Computed properties of RuIr2NiAl4 (P4mm)

The starting structure is that of RuAl (Pm-3m), with 1/2 of the Ru replaced by Ir and 1/4 of the Ru replaced by Ni in one ordered arrangement.

How was it computed?
The geometry is from r2SCAN (our DFT code, 500 eV cutoff) under symmetry constraints. Values from PBEsol (our DFT code) and the machine-learned potential MACE-MPA-0 follow a separate relaxation.

Computing times, on virtual CPUs of a shared AMD EPYC server
Method | k-points | One run
r2SCAN (our DFT code) | 12×12×3 | 68 s on 1 CPU
r2SCAN (VASP) | 12×12×3 | not given
PBEsol (our DFT code) | 12×12×3 | 37 s on 1 CPU
r2SCAN+rVV10 (our DFT code) | 12×12×3 | 56 s on 1 CPU
HSE06 (our DFT code) | 11×11×3 | 91 s on 4 CPUs
MACE-MPA-0 | n/a | under 1 s on 1 CPU
One run is the wall time to compute the 8-atom cell from scratch, at fixed geometry with those k-points, plus any analysis of its bands, orbitals and charges, which differs between methods.

The properties listed below are for a state with no moment on Ni. The density of states is a broadened average over interpolated bands, and can be 20% or more from the value at the Fermi level itself.

What does the calculation predict?
Property | Method and value
Formation energy (eV/atom) | r2SCAN gives −0.905, PBEsol gives −0.822, MACE-MPA-0 gives −0.833
Volume per atom (Å³) | r2SCAN gives 12.96, PBEsol gives 12.91, MACE-MPA-0 gives 13.25
Bulk modulus (GPa) | PBEsol gives 220, MACE-MPA-0 gives 219
Density of states at E_F (states/eV per atom) | r2SCAN gives 0.21, PBEsol gives 0.22
Shear modulus (GPa) | PBEsol gives 124, MACE-MPA-0 gives 112
Debye temperature from elasticity (K) | PBEsol gives 486, MACE-MPA-0 gives 465

It has no band gap in r2SCAN. It has none in HSE06 either.

What is known of its stability?
At 0 K, PBEsol finds no imaginary vibration at the zone centre.

Where are the atoms?
The crystal is tetragonal (P4mm). Its primitive cell in extended XYZ format, in Å:
8
Lattice="2.982 0 0 0 2.982 0 0 0 11.6603" pbc="T T T"
Al 0 0 11.55
Al 0 0 2.928
Al 0 0 5.953
Al 0 0 8.718
Ni 1.491 1.491 7.284
Ru 1.491 1.491 10.112
Ir 1.491 1.491 1.462
Ir 1.491 1.491 4.466